Relaxed structures: TaPtTe5

One point defect at a time was put into TaPtTe5: Te vacancy (2-fold site); Ta vacancy; Ta interstitial. The perfect cell has 28 atoms. Its lattice was held, and the atoms relaxed.

TaPtTe5 (P21/m), relaxed in r2SCAN+D3(BJ):
{"group": "P2_1/m", "cell": {"a": 3.735, "b": 15.504, "c": 7.02, "beta": 105.43}, "sites": [["Pt", "2a", 0, 0, 0], ["Ta", "2e", 0.4889, 0.75, 0.9779], ["Te", "2e", 0.168, 0.25, 0.3362], ["Te", "4f", 0.1001, 0.6485, 0.2001], ["Te", "4f", 0.3906, 0.5804, 0.7814]]}

TaPtTe5 (P21/m), relaxed in rVV10:
{"group": "P2_1/m", "cell": {"a": 3.801, "b": 15.838, "c": 7.069, "beta": 105.6}, "sites": [["Pt", "2a", 0, 0, 0], ["Ta", "2e", 0.4879, 0.25, 0.9755], ["Te", "2e", 0.1708, 0.75, 0.3413], ["Te", "4f", 0.1004, 0.149, 0.2008], ["Te", "4f", 0.3888, 0.0803, 0.7773]]}

A neutral Te vacancy (2-fold site) in TaPtTe5 (P21/m), 28-atom cell, relaxed in r2SCAN+D3(BJ):
27
Lattice="-1.8673 6.7674 0 7.469 0 0 -3.7345 0 -15.5039" pbc="T T T"
Pt 1.865 6.723 -15.453
Te -3.667 5.329 -14.129
Te -0.07 5.313 -14.131
Te 0.004 1.349 -13.204
Te 3.73 1.483 -13.237
Ta -1.96 0.018 -11.628
Ta 1.957 0 -11.628
Te 1.866 4.572 -11.628
Te 0.004 1.349 -10.052
Te 3.73 1.483 -10.019
Te -3.667 5.329 -9.127
Te -0.07 5.313 -9.125
Pt 1.865 6.723 -7.803
Pt -1.865 6.767 -7.752
Te -1.887 1.423 -6.5
Te 1.887 1.424 -6.496
Te -1.866 5.366 -5.463
Te 1.868 5.37 -5.478
Ta 1.869 0.079 -3.874
Ta 5.603 0.079 -3.877
Te 0.001 2.213 -3.932
Te 3.735 2.213 -3.82
Te -1.866 5.37 -2.273
Te 1.869 5.366 -2.289
Te 1.847 1.423 -1.252
Te 5.621 1.424 -1.256
Pt 1.869 6.767 0

A neutral Te vacancy (2-fold site) in TaPtTe5 (P21/m), 28-atom cell, relaxed in rVV10:
27
Lattice="-1.9004 6.8086 0 7.6014 0 0 -3.8007 0 -15.8378" pbc="T T T"
Pt -1.898 6.804 -15.832
Pt 1.899 6.754 -15.782
Te -3.729 5.333 -14.419
Te -0.074 5.316 -14.42
Te 0.002 1.381 -13.481
Te 3.796 1.509 -13.519
Ta -1.996 0.021 -11.878
Ta 1.992 0.003 -11.878
Te 1.898 4.582 -11.878
Te 0.002 1.381 -10.276
Te 3.796 1.509 -10.238
Te -3.729 5.333 -9.337
Te -0.074 5.316 -9.337
Pt 1.899 6.754 -7.975
Pt -1.898 6.804 -7.925
Te -1.921 1.448 -6.642
Te 1.921 1.449 -6.638
Te -1.898 5.386 -5.578
Te 1.902 5.387 -5.589
Ta 1.902 0.087 -3.958
Ta 5.703 0.087 -3.961
Te 0.001 2.253 -4.013
Te 3.802 2.253 -3.906
Te -1.898 5.387 -2.33
Te 1.903 5.386 -2.341
Te 1.88 1.448 -1.277
Te 5.722 1.449 -1.281

A neutral Ta vacancy in TaPtTe5 (P21/m), 28-atom cell, relaxed in r2SCAN+D3(BJ):
27
Lattice="-1.8673 6.7674 0 7.469 0 0 -3.7345 0 -15.5039" pbc="T T T"
Pt -1.834 6.766 -15.491
Te -3.737 5.249 -14.31
Te -0.014 5.183 -14.292
Te 0.473 1.539 -13.38
Te 3.292 1.503 -13.395
Te -1.955 4.627 -11.628
Te 2.054 4.74 -11.628
Ta -0.006 6.468 -11.628
Te 0.473 1.539 -9.876
Te 3.292 1.503 -9.861
Te -0.014 5.183 -8.964
Te 3.732 5.249 -8.945
Pt -1.834 6.766 -7.764
Pt 1.822 6.741 -7.746
Te -1.876 1.445 -6.553
Te 1.866 1.435 -6.418
Te -1.887 5.376 -5.484
Te 1.866 5.365 -5.462
Ta 5.592 0.089 -3.905
Te -0.008 2.221 -3.877
Te 3.726 2.221 -3.874
Ta 1.857 0.089 -3.847
Te -1.869 5.365 -2.29
Te 1.848 5.376 -2.268
Te 5.601 1.435 -1.334
Te 1.859 1.445 -1.199
Pt 5.557 6.741 -0.005

A neutral Ta vacancy in TaPtTe5 (P21/m), 28-atom cell, relaxed in rVV10:
27
Lattice="-1.9004 6.8086 0 7.6014 0 0 -3.8007 0 -15.8378" pbc="T T T"
Pt 0.028 0.004 -15.821
Te -3.803 5.23 -14.67
Te -0.018 5.19 -14.6
Te 3.385 1.492 -13.659
Te 0.461 1.545 -13.639
Te -1.981 4.583 -11.878
Te 2.092 4.71 -11.878
Ta -0.007 6.473 -11.878
Te 0.461 1.545 -10.117
Te 3.385 1.492 -10.098
Te -0.018 5.19 -9.157
Te 3.799 5.23 -9.087
Pt 0.028 0.004 -7.935
Pt 1.86 6.777 -7.912
Te -1.91 1.492 -6.701
Te 1.901 1.484 -6.575
Te -1.924 5.418 -5.59
Te 1.894 5.404 -5.561
Ta 5.687 0.125 -3.985
Te -0.012 2.284 -3.964
Te 3.789 2.284 -3.955
Ta 1.886 0.125 -3.934
Te -1.907 5.404 -2.358
Te 1.877 5.418 -2.329
Te 5.702 1.484 -1.343
Te 1.89 1.492 -1.218
Pt 5.66 6.777 -0.007

A neutral Ta interstitial in TaPtTe5 (P21/m), 28-atom cell, relaxed in r2SCAN+D3(BJ):
29
Lattice="-1.8673 6.7674 0 7.469 0 0 -3.7345 0 -15.5039" pbc="T T T"
Pt -3.633 0.03 -15.485
Te -3.652 5.27 -14.297
Te 0.107 5.275 -14.295
Te 0.113 1.252 -13.229
Te 3.845 1.309 -13.158
Te 2.002 4.407 -11.889
Te -1.746 4.385 -11.812
Ta -3.603 6.509 -11.627
Ta 0.11 6.504 -11.625
Te 3.82 1.255 -10.104
Te 0.115 1.508 -10.148
Te 0.467 4.926 -8.99
Te -3.383 4.972 -9.026
Ta -1.34 6.621 -8.109
Pt 3.283 0.277 -7.698
Pt 3.91 6.539 -6.789
Te 4.91 2.165 -6.709
Te 1.465 1.823 -6.434
Te 1.804 5.465 -5.455
Te -1.691 5.337 -5.408
Ta 5.676 0.11 -3.873
Ta 1.88 0.288 -3.85
Te 3.843 2.279 -3.935
Te -0.037 2.328 -3.818
Te 1.91 5.434 -2.332
Te -1.794 5.476 -2.253
Te 1.986 1.541 -1.213
Te 5.685 1.488 -1.226
Pt 1.955 6.738 -0.017

A neutral Ta interstitial in TaPtTe5 (P21/m), 28-atom cell, relaxed in rVV10:
29
Lattice="-1.9004 6.8086 0 7.6014 0 0 -3.8007 0 -15.8378" pbc="T T T"
Pt -3.694 0.023 -15.825
Te -3.711 5.271 -14.616
Te 0.108 5.273 -14.607
Te 0.106 1.273 -13.518
Te 3.897 1.327 -13.458
Te 2.031 4.407 -12.121
Te -1.796 4.389 -12.032
Ta -3.687 6.544 -11.9
Ta 0.095 6.531 -11.886
Te 0.103 1.482 -10.361
Te 3.875 1.273 -10.347
Te 0.433 4.904 -9.179
Te -3.481 5.051 -9.199
Ta -1.352 6.664 -8.241
Pt 3.34 0.254 -7.895
Te 4.938 2.275 -6.954
Pt 4.012 6.675 -6.859
Te 1.502 1.859 -6.555
Te 1.851 5.497 -5.57
Te -1.696 5.34 -5.518
Te 3.941 2.298 -4.023
Ta 5.807 0.089 -3.949
Ta 1.937 0.283 -3.922
Te -0.024 2.346 -3.907
Te 1.961 5.439 -2.384
Te -1.801 5.48 -2.298
Te 5.789 1.529 -1.256
Te 2.026 1.572 -1.246
Pt 1.993 6.78 -0.023
